Relaxed structures: CsPH

In CsPH, one Cs atom in 12 (10-fold site) was replaced by K, Rb or Ba. All runs used one cell of 36 atoms, in which the atoms and the lattice relaxed.

CsPH (P1), relaxed in r2SCAN (our DFT code):
36
Lattice="-5.2748 -6.9187 5.8901 5.8142 -6.8008 5.9307 2.0987 11.0289 6.0249" pbc="T T T"
H -1.257 -0.404 3.233
H 1.201 5.579 3.278
P 0.094 -0.187 3.728
H -2.449 -3.396 4.352
H 3.096 -3.337 4.372
H 0.009 2.586 4.397
P -2.576 -4.586 5.164
P 2.968 -4.527 5.184
P -0.119 1.396 5.208
Cs -5.246 -6.928 5.914
Cs 0.299 -6.869 5.935
Cs -2.788 -0.946 5.959
Cs 2.756 -0.887 5.98
Cs -0.33 5.037 6.004
Cs -2.578 -4.62 8.898
Cs 2.966 -4.561 8.919
Cs -0.12 1.363 8.943
Cs 5.424 1.422 8.963
Cs 2.338 7.345 8.988
H -0.987 -7.263 9.144
H 1.47 -1.281 9.189
H -1.616 4.643 9.213
H 3.928 4.702 9.233
P 0.364 -7.047 9.639
P -2.723 -1.124 9.663
P 2.821 -1.065 9.684
P -0.265 4.859 9.708
P 5.279 4.918 9.729
H 0.279 -4.273 10.307
H -2.808 1.65 10.332
H 2.737 1.709 10.352
P 0.151 -5.463 11.119
P -2.935 0.46 11.143
P 2.609 0.519 11.164
Cs -0.061 -1.823 11.915
Cs 2.607 0.485 14.898

CsPH (P1), relaxed in SG4 (VASP):
36
Lattice="-5.1663 -6.8326 5.8436 5.7229 -6.7809 5.8333 1.9691 10.9104 5.9218" pbc="T T T"
H -1.306 -0.397 3.17
H 1.072 5.517 3.196
P 0.062 -0.194 3.643
H -2.365 -3.349 4.338
H 3.08 -3.323 4.333
H 0.014 2.565 4.364
P -2.501 -4.562 5.131
P 2.944 -4.536 5.126
P -0.123 1.353 5.157
Cs -5.142 -6.809 5.847
Cs 0.303 -6.783 5.842
Cs -2.763 -0.894 5.873
Cs 2.681 -0.868 5.868
Cs -0.385 5.02 5.899
Cs -2.533 -4.586 8.83
Cs 2.911 -4.56 8.825
Cs -0.155 1.329 8.856
Cs 5.29 1.355 8.851
Cs 2.224 7.243 8.883
H -1.028 -7.204 9.008
H 1.35 -1.289 9.035
H -1.716 4.599 9.066
H 3.729 4.625 9.061
P 0.341 -7.001 9.481
P -2.726 -1.112 9.513
P 2.719 -1.086 9.507
P -0.347 4.802 9.539
P 5.097 4.828 9.534
H 0.292 -4.241 10.203
H -2.774 1.647 10.234
H 2.671 1.673 10.229
P 0.156 -5.454 10.995
P -2.91 0.434 11.027
P 2.534 0.46 11.021
Cs -0.107 -1.787 11.738
Cs 2.502 0.436 14.721

K substituting for Cs (10-fold site) in CsPH (P1), 1 in 12, relaxed in r2SCAN (our DFT code):
36
Lattice="-5.2012 -6.8669 5.8397 5.8094 -6.8059 5.8806 2.0277 10.9696 5.9622" pbc="T T T"
H -1.181 -0.318 3.118
H 1.093 5.507 3.162
P 0.155 -0.148 3.671
H 3.139 -3.34 4.317
H 0.111 2.635 4.297
H -2.332 -3.395 4.559
P 2.986 -4.526 5.129
P -0.063 1.461 5.122
P -2.525 -4.612 5.311
Cs 0.346 -6.865 5.916
Cs 2.724 -0.918 5.937
Cs -0.369 4.982 5.986
Cs 2.032 10.894 5.998
Cs 2.97 -4.543 8.818
Cs 5.386 1.372 8.838
Cs -0.104 1.337 8.864
Cs 2.273 7.297 8.931
H -0.993 -7.208 8.969
K -2.583 -4.616 8.957
H 1.468 -1.299 9.109
H 3.877 4.659 9.106
H -1.636 4.674 9.189
P -2.747 -1.2 9.482
P 0.323 -7.013 9.552
P 2.816 -1.085 9.61
P 5.224 4.854 9.622
P -0.291 4.845 9.713
H 0.228 -4.203 10.06
H -2.776 1.561 10.22
H 2.75 1.685 10.268
P 0.051 -5.346 10.928
P -2.917 0.357 11.006
P 2.605 0.501 11.084
Cs 3.016 -7.64 11.741
Cs -0.079 -1.849 11.788
Cs 2.651 0.468 14.812

K substituting for Cs (10-fold site) in CsPH (P1), 1 in 12, relaxed in PBEsol (our DFT code):
36
Lattice="-5.0426 -6.6796 5.7547 5.7347 -6.7339 5.7526 1.8481 10.7504 5.8647" pbc="T T T"
H -1.233 -0.291 3.03
H 0.933 5.41 3.067
P 0.115 -0.166 3.606
H 3.162 -3.269 4.241
H 0.151 2.621 4.253
H -2.17 -3.275 4.5
P 2.955 -4.467 5.05
P -0.083 1.433 5.068
P -2.438 -4.501 5.242
Cs 0.356 -6.741 5.809
Cs 2.629 -0.921 5.826
Cs -0.462 4.894 5.891
Cs 1.818 10.68 5.898
Cs 2.945 -4.493 8.666
Cs -0.133 1.31 8.732
Cs 5.243 1.291 8.686
H -0.988 -7.06 8.773
K -2.49 -4.502 8.801
Cs 2.126 7.137 8.787
H 1.348 -1.278 8.904
H 3.635 4.55 8.899
H -1.753 4.619 8.991
P -2.736 -1.151 9.324
P 0.339 -6.905 9.379
P 2.709 -1.109 9.43
P 4.993 4.7 9.438
P -0.398 4.741 9.546
H 0.33 -4.089 9.903
H -2.692 1.61 10.083
H 2.721 1.666 10.1
P 0.091 -5.244 10.764
P -2.89 0.391 10.861
P 2.517 0.469 10.911
Cs 2.964 -7.517 11.523
Cs -0.129 -1.811 11.588
Cs 2.543 0.437 14.564

K substituting for Cs (10-fold site) in CsPH (P1), 1 in 12, relaxed in SG4 (VASP):
36
Lattice="-5.1083 -6.7845 5.8043 5.7211 -6.7842 5.7881 1.9037 10.8573 5.8708" pbc="T T T"
H -1.242 -0.312 3.072
H 0.974 5.457 3.092
P 0.115 -0.157 3.603
H 3.118 -3.324 4.287
H 0.111 2.617 4.268
H -2.275 -3.348 4.526
P 2.953 -4.531 5.082
P -0.074 1.425 5.081
P -2.463 -4.589 5.261
Cs 0.339 -6.788 5.833
Cs 2.656 -0.891 5.829
Cs -0.428 4.954 5.884
Cs 1.904 10.828 5.89
Cs 2.915 -4.537 8.729
H -1.02 -7.145 8.845
Cs -0.152 1.305 8.797
Cs 5.253 1.309 8.753
Cs 2.155 7.199 8.84
K -2.544 -4.571 8.881
H 1.342 -1.299 8.957
H -1.742 4.621 9.049
H 3.679 4.593 8.953
P 0.31 -6.973 9.419
P -2.756 -1.175 9.356
P 2.707 -1.104 9.444
P -0.378 4.789 9.548
P 5.041 4.77 9.452
H 0.265 -4.172 9.973
H -2.752 1.564 10.16
H 2.68 1.649 10.166
P 0.064 -5.334 10.826
P -2.903 0.333 10.921
P 2.52 0.439 10.958
Cs 2.95 -7.563 11.576
Cs -0.126 -1.837 11.637
Cs 2.527 0.421 14.652

K substituting for Cs (10-fold site) in CsPH (P1), 1 in 12, relaxed in r2SCAN+D4 (our DFT code):
36
Lattice="-5.1412 -6.7911 5.8159 5.7512 -6.7397 5.8538 1.9951 10.8784 5.9651" pbc="T T T"
H -1.179 -0.328 3.122
H 1.06 5.447 3.167
P 0.16 -0.146 3.669
H 3.112 -3.283 4.28
H 0.112 2.638 4.279
H -2.303 -3.339 4.536
P 2.961 -4.463 5.1
P -0.057 1.467 5.108
P -2.491 -4.55 5.299
Cs 0.354 -6.807 5.91
Cs 2.695 -0.917 5.945
Cs -0.37 4.938 6.005
Cs 1.994 10.784 6.019
Cs 2.946 -4.49 8.768
Cs -0.102 1.343 8.822
Cs 5.326 1.374 8.79
H -1 -7.141 8.946
K -2.544 -4.557 8.906
Cs 2.241 7.25 8.898
H 1.438 -1.291 9.096
H 3.815 4.614 9.096
H -1.639 4.624 9.197
P 0.318 -6.94 9.523
P -2.722 -1.182 9.467
P 2.786 -1.072 9.598
P 5.162 4.816 9.609
P -0.292 4.807 9.716
H 0.228 -4.129 10.018
H -2.747 1.587 10.177
H 2.722 1.704 10.228
P 0.055 -5.269 10.89
P -2.891 0.389 10.973
P 2.576 0.526 11.054
Cs 2.987 -7.562 11.717
Cs -0.084 -1.818 11.775
Cs 2.63 0.489 14.754

K substituting for Cs (10-fold site) in CsPH (P1), 1 in 12, relaxed in HSE06 (our DFT code):
36
Lattice="-5.2715 -7.0276 5.8946 5.8056 -6.9606 5.868 2.0089 11.1163 5.8478" pbc="T T T"
H -1.216 -0.286 3.061
H 1.08 5.625 3.05
P 0.119 -0.161 3.617
H 0.109 2.599 4.326
H 3.13 -3.482 4.381
H -2.373 -3.531 4.651
P -0.089 1.408 5.118
P 2.972 -4.691 5.155
P -2.569 -4.774 5.356
Cs 2.723 -0.921 5.843
Cs 0.311 -6.987 5.899
Cs -0.401 5.047 5.878
Cs 2.919 -4.671 8.833
Cs 5.348 1.332 8.82
H -1.029 -7.357 8.924
Cs -0.181 1.3 8.875
Cs 2.216 7.356 8.874
K -2.672 -4.749 8.98
H 1.406 -1.32 9.003
H 3.836 4.722 8.966
H -1.711 4.745 9.071
P -2.827 -1.27 9.418
P 0.28 -7.195 9.525
P 2.758 -1.145 9.5
P 5.184 4.883 9.477
P -0.362 4.886 9.588
H 0.196 -4.4 10.091
H -2.844 1.454 10.279
H 2.713 1.59 10.285
P -0.005 -5.554 10.935
P -2.99 0.219 11.013
P 2.556 0.375 11.049
Cs 2.98 -7.816 11.685
Cs -0.132 -1.958 11.71
Cs -3.241 4.067 11.738
Cs 2.542 0.372 14.776

Rb substituting for Cs (10-fold site) in CsPH (P1), 1 in 12, relaxed in r2SCAN (our DFT code):
36
Lattice="-5.2211 -6.8831 5.8579 5.8189 -6.8115 5.9003 2.0442 10.9936 5.9869" pbc="T T T"
H -1.218 -0.354 3.163
H 1.128 5.545 3.202
P 0.125 -0.168 3.694
H 3.132 -3.343 4.339
H 0.073 2.611 4.337
H -2.37 -3.396 4.477
P 2.983 -4.53 5.15
P -0.088 1.432 5.156
P -2.54 -4.603 5.251
Cs 0.331 -6.872 5.919
Cs 2.735 -0.907 5.952
Cs -0.361 5.003 5.989
Cs 2.05 10.943 6.018
Rb -2.56 -4.618 8.916
Cs 2.979 -4.555 8.857
Cs -0.108 1.347 8.893
Cs 5.403 1.386 8.892
H -0.991 -7.213 9.036
Cs 2.291 7.313 8.954
H 1.468 -1.291 9.137
H -1.638 4.665 9.195
H 3.89 4.677 9.153
P -2.736 -1.162 9.549
P 0.343 -7.022 9.58
P 2.817 -1.081 9.638
P -0.29 4.851 9.707
P 5.237 4.875 9.664
H 0.274 -4.231 10.173
H -2.778 1.601 10.27
H 2.751 1.69 10.302
P 0.112 -5.397 11.012
P -2.92 0.4 11.061
P 2.607 0.504 11.115
Cs 3.023 -7.686 11.798
Cs -0.073 -1.837 11.839
Cs 2.637 0.472 14.844

Rb substituting for Cs (10-fold site) in CsPH (P1), 1 in 12, relaxed in PBEsol (our DFT code):
36
Lattice="-5.0734 -6.7069 5.7711 5.7319 -6.7251 5.7788 1.8943 10.7767 5.8918" pbc="T T T"
H -1.263 -0.344 3.088
H 0.988 5.439 3.119
P 0.095 -0.185 3.627
H 3.138 -3.264 4.263
H 0.096 2.601 4.279
H -2.239 -3.275 4.409
P 2.95 -4.464 5.074
P -0.101 1.408 5.097
P -2.455 -4.495 5.18
Cs 0.34 -6.741 5.815
Cs 2.649 -0.903 5.846
Cs -0.43 4.918 5.894
Cs 1.879 10.733 5.922
Cs 2.944 -4.497 8.709
Cs 5.267 1.318 8.745
Rb -2.476 -4.507 8.774
Cs -0.128 1.32 8.761
Cs 2.17 7.158 8.816
H -0.994 -7.075 8.854
H 1.357 -1.278 8.946
H -1.731 4.593 9.012
H 3.674 4.564 8.963
P 0.354 -6.91 9.409
P -2.714 -1.121 9.39
P 2.721 -1.097 9.461
P -0.369 4.747 9.539
P 5.036 4.732 9.486
H 0.347 -4.113 10.012
H -2.699 1.644 10.125
H 2.711 1.68 10.132
P 0.142 -5.292 10.849
P -2.882 0.428 10.913
P 2.527 0.48 10.944
Cs 2.968 -7.553 11.588
Cs -0.111 -1.794 11.642
Cs 2.543 0.446 14.602

Rb substituting for Cs (10-fold site) in CsPH (P1), 1 in 12, relaxed in SG4 (VASP):
36
Lattice="-5.115 -6.8023 5.8242 5.7377 -6.8077 5.81 1.9032 10.8839 5.8866" pbc="T T T"
Cs -0.003 -0.009 0.01
H -1.276 -0.347 3.11
H 0.994 5.495 3.123
P 0.086 -0.176 3.617
H 3.125 -3.34 4.315
H 0.078 2.591 4.309
H -2.295 -3.353 4.458
P 2.958 -4.551 5.105
P -0.097 1.391 5.112
P -2.469 -4.585 5.212
Cs 0.331 -6.8 5.835
Cs 2.661 -0.89 5.842
Cs -0.431 4.98 5.883
Rb -2.511 -4.58 8.845
Cs 2.933 -4.565 8.771
Cs -0.152 1.312 8.822
Cs 5.27 1.312 8.798
H -1.018 -7.16 8.911
Cs 2.166 7.215 8.857
H 1.34 -1.299 8.983
H 3.679 4.605 8.987
H -1.754 4.618 9.051
P 0.332 -6.991 9.443
P -2.746 -1.142 9.416
P 2.707 -1.11 9.468
P -0.387 4.796 9.539
P 5.043 4.783 9.482
H 0.317 -4.211 10.089
H -2.748 1.6 10.205
H 2.687 1.644 10.2
P 0.129 -5.399 10.909
P -2.904 0.372 10.97
P 2.525 0.431 10.987
Cs 2.963 -7.629 11.63
Cs -0.124 -1.825 11.68
Cs 2.518 0.412 14.681

Rb substituting for Cs (10-fold site) in CsPH (P1), 1 in 12, relaxed in r2SCAN+D4 (our DFT code):
36
Lattice="-5.1939 -6.8236 5.834 5.7361 -6.7179 5.8704 2.0551 10.9088 5.9937" pbc="T T T"
Cs 0.019 -0.062 0.053
H -1.21 -0.375 3.176
H 1.128 5.476 3.224
P 0.135 -0.166 3.695
H 3.071 -3.271 4.296
H 0.058 2.619 4.309
H -2.382 -3.342 4.442
P 2.938 -4.452 5.119
P -0.083 1.444 5.14
P -2.529 -4.545 5.23
Cs 0.322 -6.804 5.915
Cs -2.758 -0.868 5.907
Cs 2.718 -0.887 5.961
Cs -0.328 4.96 6.01
Cs 2.925 -4.483 8.803
Cs 5.342 1.412 8.846
Rb -2.556 -4.561 8.868
Cs -0.113 1.356 8.853
Cs 2.279 7.277 8.924
H -1.016 -7.16 9.024
H 1.441 -1.283 9.132
H -1.616 4.606 9.207
H 3.856 4.641 9.152
P -2.707 -1.149 9.538
P 0.322 -6.944 9.554
P 2.792 -1.052 9.624
P -0.266 4.815 9.708
P 5.205 4.858 9.656
H 0.228 -4.149 10.122
H -2.773 1.621 10.224
H 2.703 1.725 10.256
P 0.089 -5.311 10.971
P -2.896 0.427 11.03
P 2.578 0.545 11.082
Cs -0.071 -1.802 11.829
Cs 2.603 0.508 14.786

Rb substituting for Cs (10-fold site) in CsPH (P1), 1 in 12, relaxed in HSE06 (our DFT code):
36
Lattice="-5.289 -7.049 5.9127 5.8124 -6.9674 5.8921 2.0308 11.1478 5.8771" pbc="T T T"
H -1.253 -0.329 3.111
P 0.093 -0.179 3.634
H 3.122 -3.486 4.407
H 0.062 2.573 4.372
H -2.412 -3.539 4.568
P 2.974 -4.697 5.178
P -0.11 1.373 5.154
P -2.579 -4.772 5.297
Cs 0.302 -6.996 5.901
Cs 2.733 -0.916 5.867
Cs -0.384 5.078 5.885
Cs 2.926 -4.685 8.881
Cs -0.178 1.312 8.903
Cs 5.367 1.354 8.874
Cs 2.243 7.383 8.904
H -1.044 -7.358 9.003
Rb -2.645 -4.755 8.956
H -4.169 -1.38 9.005
H 1.414 -1.319 9.044
H 3.855 4.745 9.022
H -1.702 4.736 9.082
P 0.29 -7.199 9.546
P -2.811 -1.233 9.487
P 2.767 -1.141 9.535
P 5.206 4.915 9.52
P -0.351 4.893 9.584
H 0.23 -4.431 10.225
H -2.844 1.496 10.323
H 2.711 1.597 10.317
P 0.059 -5.616 11.031
P -2.989 0.267 11.066
P 2.566 0.382 11.083
Cs 2.986 -7.863 11.746
Cs -0.122 -1.932 11.764
Cs -3.233 4.095 11.778
Cs 2.542 0.382 14.816

Ba substituting for Cs (10-fold site) in CsPH (P1), 1 in 12, relaxed in r2SCAN (our DFT code):
36
Lattice="-5.2569 -6.8989 5.8847 5.6257 -6.6687 5.9109 2.168 10.9901 6.0786" pbc="T T T"
H -1.069 -0.213 2.988
H 1.106 5.293 3.174
P 0.256 -0.062 3.587
H 0.052 2.683 4.284
H 2.923 -3.288 4.402
P 0.005 1.478 5.102
P 2.842 -4.503 5.187
P -2.681 -4.555 5.599
H -1.315 -4.121 5.85
Cs 2.181 10.754 6.042
Cs 2.649 -0.959 6.11
Cs -0.334 4.923 6.117
Cs 2.718 -4.412 8.844
Ba -2.7 -4.629 8.931
Cs -0.175 1.374 8.902
Cs 5.236 1.451 8.901
H -0.45 6.053 8.87
Cs 2.34 7.38 9.04
H -1.435 -7.18 9.213
H 3.879 4.73 9.246
H 1.363 -1.298 9.258
P -0.054 -6.772 9.448
P -2.764 -1.35 9.437
P 2.72 -1.03 9.727
P 5.236 4.964 9.722
P -0.328 5.091 9.945
H -0.189 -4.073 10.219
H -2.897 1.368 10.253
H 2.598 1.734 10.342
P -0.237 -5.28 11.028
P -2.92 0.151 11.033
P 2.493 0.565 11.189
Cs 2.805 -7.535 11.655
Cs -0.077 -1.809 11.997
Cs 2.425 4.102 11.957
Cs 2.484 0.65 14.974

Ba substituting for Cs (10-fold site) in CsPH (P1), 1 in 12, relaxed in PBEsol (our DFT code):
36
Lattice="-5.1337 -6.7247 5.7692 5.4961 -6.5048 5.7915 2.11 10.7606 6.0093" pbc="T T T"
H -1.095 -0.216 2.928
H 1.054 5.128 3.186
P 0.253 -0.079 3.522
H 0.074 2.675 4.196
H 2.859 -3.15 4.293
P 0.001 1.462 5.033
P 2.778 -4.374 5.091
P -2.629 -4.438 5.486
H -1.242 -4.02 5.743
Cs 2.579 -0.903 6.017
Cs -0.31 4.819 6.014
Cs 2.121 10.545 5.99
Cs 2.658 -4.283 8.683
H -0.446 5.935 8.685
Ba -2.625 -4.493 8.761
Cs -0.164 1.36 8.756
Cs 5.122 1.425 8.758
Cs 2.278 7.228 8.915
H -1.458 -7.031 9.078
H 1.296 -1.269 9.104
H 3.738 4.618 9.097
P -0.055 -6.604 9.254
P -2.674 -1.295 9.294
P 2.669 -1.001 9.576
P 5.113 4.859 9.566
P -0.326 4.969 9.774
H -0.214 -3.912 10.033
H -2.843 1.431 10.08
H 2.558 1.777 10.151
P -0.215 -5.134 10.854
P -2.839 0.211 10.88
P 2.438 0.607 11.02
Cs 2.738 -7.334 11.447
Cs -0.07 -1.734 11.797
Cs 2.357 4.056 11.771
Cs 2.427 0.674 14.728

Ba substituting for Cs (10-fold site) in CsPH (P1), 1 in 12, relaxed in SG4 (VASP):
36
Lattice="-5.1488 -6.7601 5.8044 5.521 -6.5564 5.8142 2.0935 10.8161 6.0242" pbc="T T T"
H -1.091 -0.204 2.937
H 1.048 5.165 3.174
P 0.253 -0.068 3.523
H 0.078 2.674 4.206
H 2.868 -3.196 4.332
P 0.004 1.464 5.037
P 2.795 -4.425 5.112
P -2.633 -4.457 5.519
H -1.253 -4.038 5.776
Cs 2.58 -0.891 6.027
Cs -0.324 4.848 6.009
Cs 2.098 10.632 5.994
Cs 2.662 -4.308 8.725
H -0.469 5.954 8.738
Ba -2.632 -4.527 8.807
Cs -0.17 1.339 8.804
Cs 5.128 1.41 8.804
Cs 2.265 7.255 8.974
H -1.47 -7.055 9.114
H 1.293 -1.285 9.15
H 3.727 4.638 9.135
P -0.069 -6.638 9.289
P -2.699 -1.309 9.326
P 2.663 -1.005 9.601
P 5.101 4.884 9.584
P -0.35 5.001 9.83
H -0.215 -3.959 10.081
H -2.854 1.409 10.131
H 2.548 1.758 10.212
P -0.219 -5.18 10.894
P -2.859 0.187 10.918
P 2.442 0.582 11.065
Cs 2.745 -7.388 11.49
Cs -0.084 -1.748 11.834
Cs 2.342 4.083 11.812
Cs 2.418 0.654 14.814

Ba substituting for Cs (10-fold site) in CsPH (P1), 1 in 12, relaxed in r2SCAN+D4 (our DFT code):
36
Lattice="-5.1854 -6.8267 5.8461 5.5594 -6.601 5.8787 2.1411 10.9112 6.0836" pbc="T T T"
H -1.078 -0.227 2.994
H 1.088 5.242 3.196
P 0.256 -0.058 3.577
H 0.048 2.683 4.271
H 2.887 -3.231 4.364
P 0.01 1.479 5.092
P 2.812 -4.445 5.151
P -2.647 -4.512 5.554
H -1.278 -4.089 5.822
Cs 2.613 -0.949 6.111
Cs -0.318 4.883 6.126
Cs 2.148 10.658 6.068
Cs 2.697 -4.352 8.785
H -0.435 6.015 8.837
Ba -2.652 -4.55 8.865
Cs -0.157 1.393 8.851
Cs 5.176 1.46 8.851
Cs 2.317 7.351 8.998
H -1.428 -7.114 9.181
H 1.339 -1.284 9.246
H 3.818 4.695 9.231
P -0.047 -6.694 9.398
P -2.711 -1.307 9.413
P 2.695 -1.01 9.712
P 5.176 4.941 9.699
P -0.317 5.055 9.912
H -0.186 -4.003 10.177
H -2.859 1.413 10.204
H 2.577 1.757 10.305
P -0.222 -5.212 10.986
P -2.873 0.202 10.992
P 2.472 0.594 11.159
Cs 2.774 -7.445 11.611
Cs 2.401 4.079 11.941
Cs -0.075 -1.777 11.968
Cs 2.468 0.693 14.905

Ba substituting for Cs (10-fold site) in CsPH (P1), 1 in 12, relaxed in HSE06 (our DFT code):
36
Lattice="-5.3135 -6.973 5.916 5.7131 -6.7981 5.8984 2.1144 11.0818 6.0116" pbc="T T T"
H -1.067 -0.141 2.939
H 1.05 5.366 3.101
P 0.235 -0.058 3.577
H 0.069 2.691 4.256
H 3.009 -3.409 4.426
P -0.006 1.498 5.084
P 2.297 7.029 5.146
P 2.907 -4.635 5.185
P -2.683 -4.615 5.611
H -1.316 -4.178 5.833
Cs 2.664 -0.985 6.055
H -0.546 6.048 8.819
Cs 2.73 -4.502 8.853
Cs -0.259 1.324 8.944
Cs 5.268 1.378 8.922
Ba -2.748 -4.72 8.966
Cs 2.299 7.4 9.036
H -1.455 -7.229 9.156
H 1.333 -1.302 9.185
H 3.868 4.757 9.151
P -2.879 -1.404 9.413
P -0.072 -6.907 9.472
P 5.227 4.948 9.622
P 2.685 -1.07 9.67
P -0.406 5.102 9.902
H -0.14 -4.182 10.181
H -2.965 1.293 10.322
H 2.605 1.686 10.339
P -0.262 -5.369 11.009
P 2.468 0.508 11.162
Cs 2.85 -7.708 11.634
Cs -0.118 -1.856 11.926
Cs 5.281 -1.82 11.919
Cs -3.198 3.951 11.866
Cs 2.39 4.135 11.888
Cs 2.467 0.561 14.967
